Relaxed structures: InN

Films of InN with (110) faces were cut to different thicknesses. Each has the bulk's composition, and bare surfaces. The in-plane lattice was held at the bulk's, and all atoms relaxed.

The (110) surface of InN (F-43m), 5.3 Å film, relaxed in r2SCAN (VASP):
6
Lattice="5.0042 0 0 0 3.5385 0 0 0 16.5279" pbc="T T F"
N 2.436 1.769 6.45
In 1.392 0 6.64
N 4.914 0 8.264
In 3.694 1.769 8.264
In 1.392 0 9.887
N 2.436 1.769 10.078

The (110) surface of InN (F-43m), 8.8 Å film, relaxed in r2SCAN (VASP):
10
Lattice="5.0042 0 0 0 3.5385 0 0 0 20.0557" pbc="T T F"
N 2.462 1.769 6.449
In 1.426 0 6.676
N 4.946 0 8.246
In 3.716 1.769 8.221
In 1.211 0 10.028
N 2.466 1.769 10.028
N 4.946 0 11.809
In 3.716 1.769 11.835
In 1.426 0 13.379
N 2.462 1.769 13.607
